Relaxed structures: Ca3Au2Zn2Sb4

In Ca3Au2Zn2Sb4, every Zn atom was replaced by Mg, Cd or Hg. Each began in the structure of Ca3Au2Zn2Sb4, and the atoms and the lattice relaxed within its symmetry.

Ca3Au2Zn2Sb4 (P-3m1), relaxed in SG4 (VASP):
{"group": "P-3m1", "cell": {"a": 4.566, "c": 15.098}, "sites": [["Au", "2d", "1/3", "2/3", 0.1501], ["Ca", "1a", 0, 0, 0], ["Ca", "2c", 0, 0, 0.2664], ["Sb", "2d", "1/3", "2/3", 0.387], ["Sb", "2d", "1/3", "2/3", 0.8736], ["Zn", "2d", "1/3", "2/3", 0.5687]]}

Ca3Au2Mg2Sb4 (P-3m1), relaxed in PBEsol (VASP):
{"group": "P-3m1", "cell": {"a": 4.628, "c": 15.526}, "sites": [["Au", "2d", "1/3", "2/3", 0.1374], ["Ca", "1a", 0, 0, 0], ["Ca", "2c", 0, 0, 0.2582], ["Mg", "2d", "1/3", "2/3", 0.5634], ["Sb", "2d", "1/3", "2/3", 0.3752], ["Sb", "2d", "1/3", "2/3", 0.8743]]}

Ca3Au2Mg2Sb4 (P-3m1), relaxed in SG4 (VASP):
{"group": "P-3m1", "cell": {"a": 4.628, "c": 15.45}, "sites": [["Au", "2d", "1/3", "2/3", 0.1353], ["Ca", "1a", 0, 0, 0], ["Ca", "2c", 0, 0, 0.2582], ["Mg", "2d", "1/3", "2/3", 0.5635], ["Sb", "2d", "1/3", "2/3", 0.3745], ["Sb", "2d", "1/3", "2/3", 0.8735]]}

Ca3Au2Cd2Sb4 (P-3m1), relaxed in PBEsol (VASP):
{"group": "P-3m1", "cell": {"a": 4.63, "c": 15.485}, "sites": [["Au", "2d", "1/3", "2/3", 0.1435], ["Ca", "1a", 0, 0, 0], ["Ca", "2c", 0, 0, 0.258], ["Cd", "2d", "1/3", "2/3", 0.5635], ["Sb", "2d", "1/3", "2/3", 0.3718], ["Sb", "2d", "1/3", "2/3", 0.8765]]}

Ca3Au2Cd2Sb4 (P-3m1), relaxed in SG4 (VASP):
{"group": "P-3m1", "cell": {"a": 4.631, "c": 15.412}, "sites": [["Au", "2d", "1/3", "2/3", 0.1414], ["Ca", "1a", 0, 0, 0], ["Ca", "2c", 0, 0, 0.2578], ["Cd", "2d", "1/3", "2/3", 0.5635], ["Sb", "2d", "1/3", "2/3", 0.3711], ["Sb", "2d", "1/3", "2/3", 0.8761]]}

Ca3Au2Hg2Sb4 (P-3m1), relaxed in PBEsol (VASP):
{"group": "P-3m1", "cell": {"a": 4.652, "c": 15.341}, "sites": [["Au", "2d", "1/3", "2/3", 0.1487], ["Ca", "1a", 0, 0, 0], ["Ca", "2c", 0, 0, 0.2581], ["Hg", "2d", "1/3", "2/3", 0.571], ["Sb", "2d", "1/3", "2/3", 0.3723], ["Sb", "2d", "1/3", "2/3", 0.877]]}

Ca3Au2Hg2Sb4 (P-3m1), relaxed in SG4 (VASP):
{"group": "P-3m1", "cell": {"a": 4.652, "c": 15.256}, "sites": [["Au", "2d", "1/3", "2/3", 0.1467], ["Ca", "1a", 0, 0, 0], ["Ca", "2c", 0, 0, 0.2583], ["Hg", "2d", "1/3", "2/3", 0.5705], ["Sb", "2d", "1/3", "2/3", 0.3717], ["Sb", "2d", "1/3", "2/3", 0.8765]]}

Ca3Au2Cd2Sb4 (P-3m1), held on the lattice of Ca3Au2Zn2Sb4, relaxed in r2SCAN (VASP):
{"group": "P-3m1", "cell": {"a": 4.588, "c": 15.569}, "sites": [["Au", "2d", "1/3", "2/3", 0.1386], ["Ca", "1a", 0, 0, 0], ["Ca", "2c", 0, 0, 0.2578], ["Cd", "2d", "1/3", "2/3", 0.5623], ["Sb", "2d", "1/3", "2/3", 0.372], ["Sb", "2d", "1/3", "2/3", 0.8749]]}

Ca3Au2Cd2Sb4 (P-3m1), held on the lattice of Ca3Au2Zn2Sb4, relaxed in PBEsol (VASP):
{"group": "P-3m1", "cell": {"a": 4.564, "c": 15.176}, "sites": [["Au", "2d", "1/3", "2/3", 0.1463], ["Ca", "1a", 0, 0, 0], ["Ca", "2c", 0, 0, 0.2577], ["Cd", "2d", "1/3", "2/3", 0.5634], ["Sb", "2d", "1/3", "2/3", 0.3697], ["Sb", "2d", "1/3", "2/3", 0.8788]]}

Ca3Au2Cd2Sb4 (P-3m1), held on the lattice of Ca3Au2Zn2Sb4, relaxed in SG4 (VASP):
{"group": "P-3m1", "cell": {"a": 4.566, "c": 15.098}, "sites": [["Au", "2d", "1/3", "2/3", 0.144], ["Ca", "1a", 0, 0, 0], ["Ca", "2c", 0, 0, 0.2575], ["Cd", "2d", "1/3", "2/3", 0.5635], ["Sb", "2d", "1/3", "2/3", 0.3691], ["Sb", "2d", "1/3", "2/3", 0.8782]]}
